Relaxed structures: Pb3O4

In Pb3O4, one Pb atom in 12 (site 2 of 2) was replaced by Mn or Cd. All runs used one cell of 28 atoms, in which the atoms and the lattice relaxed.

Mn substituting for Pb (site 2 of 2) in Pb3O4 (Pbam), 1 in 12, spin-polarized, relaxed in r2SCAN:
28
Lattice="0 0 6.9867 7.0153 -0.1145 3.4933 -0.1692 9.8934 0" pbc="T T T"
Mn 0.813 2.493 1.747
O 2.025 3.965 1.747
Pb 3.135 7.949 1.747
O 0.899 8.954 1.747
O 4.478 3.086 3.415
O 1.146 2.005 3.521
Pb 3.284 4.878 3.479
O 2.226 6.753 3.507
O 5.704 7.878 3.506
Pb -0.138 9.883 3.507
O 6.299 1.229 5.24
Pb 3.784 1.898 5.24
Pb 0.117 3.173 5.24
O 2.389 3.888 5.24
O 4.345 5.81 5.24
Pb 6.612 6.633 5.24
Pb 3.217 7.939 5.24
O 0.906 8.956 5.24
O 1.146 2.005 6.959
Pb 3.284 4.878 7.001
O 2.226 6.753 6.973
O 5.704 7.878 6.974
Pb -0.138 9.883 6.973
O 4.478 3.086 7.065
O 5.955 0.871 8.733
Pb 3.819 1.704 8.733
O 4.302 5.767 8.733
Pb 6.644 6.719 8.733

Mn substituting for Pb (site 2 of 2) in Pb3O4 (Pbam), 1 in 12, spin-polarized, relaxed in PBEsol:
28
Lattice="0 0 6.9736 6.8592 -0.118 3.4868 -0.1705 9.8953 0" pbc="T T T"
Mn 0.761 2.502 1.743
O 1.884 4.015 1.743
Pb 3.178 7.946 1.743
O 0.911 8.952 1.743
O 4.36 3.055 3.391
O 1.111 2.018 3.498
Pb 3.2 4.878 3.472
O 2.169 6.781 3.501
O 5.577 7.856 3.492
Pb -0.145 9.884 3.498
O 6.138 1.245 5.23
Pb 3.613 1.893 5.23
Pb -0.003 3.168 5.23
O 2.281 3.895 5.23
O 4.284 5.784 5.23
Pb 6.585 6.638 5.23
Pb 3.25 7.937 5.23
O 0.928 8.98 5.23
O 1.111 2.018 6.962
Pb 3.2 4.878 6.988
O 2.169 6.781 6.96
O 5.577 7.856 6.969
Pb -0.145 9.884 6.963
O 4.36 3.055 7.069
O 5.775 0.847 8.717
Pb 3.629 1.677 8.717
O 4.246 5.754 8.717
Pb 6.611 6.717 8.717

Cd substituting for Pb (site 2 of 2) in Pb3O4 (Pbam), 1 in 12, relaxed in r2SCAN:
28
Lattice="0 0 6.9229 6.9156 -0.0331 3.4614 -0.0488 9.9352 0" pbc="T T T"
Cd 0.416 2.795 1.731
O 2.168 4.145 1.731
Pb 3.32 8.053 1.731
O 1.014 9.002 1.731
O 4.472 3.13 3.438
Pb 3.37 4.98 3.456
O 2.339 6.875 3.472
O 5.812 8.011 3.473
Pb -0.046 9.926 3.465
O 1.117 1.817 3.591
O 5.906 0.972 5.192
Pb 3.565 1.903 5.192
Pb 0.101 3.085 5.192
O 2.342 4.045 5.192
O 4.451 5.896 5.192
Pb 6.774 6.785 5.192
Pb 3.347 8.059 5.192
O 0.997 8.978 5.192
O 1.117 1.817 6.794
O 4.472 3.13 6.946
Pb 3.37 4.98 6.929
O 2.339 6.875 6.912
O 5.812 8.011 6.912
Pb -0.046 9.926 6.919
O 5.781 0.854 8.654
Pb 3.63 1.843 8.654
O 4.43 5.88 8.654
Pb 6.801 6.824 8.654

Cd substituting for Pb (site 2 of 2) in Pb3O4 (Pbam), 1 in 12, relaxed in PBEsol:
28
Lattice="0 0 6.9014 6.6733 -0.0403 3.4507 -0.0574 9.9594 0" pbc="T T T"
Pb 3.278 1.878 1.725
Cd 0.122 2.859 1.725
O 2.04 4.103 1.725
Pb 0.046 6.848 1.725
O 1.052 9.077 1.725
O 1.03 1.893 3.524
O 4.337 3.1 3.457
Pb 3.262 4.975 3.453
O 2.271 6.899 3.458
O 5.616 7.997 3.455
O 5.577 0.877 5.176
Pb 3.283 1.889 5.176
O 2.182 4.089 5.176
O 4.381 5.858 5.176
Pb 0.066 6.873 5.176
Pb 3.408 8.068 5.176
O 1.042 9.057 5.176
O 1.03 1.893 6.828
Pb 6.672 -0.04 6.906
O 4.337 3.1 6.896
Pb 3.262 4.975 6.899
O 2.271 6.899 6.894
O 5.616 7.997 6.897
O 5.515 0.82 8.627
Pb 6.582 3.065 8.627
O 4.347 5.835 8.627
Pb 3.384 8.065 8.627
Pb 6.672 -0.04 10.348
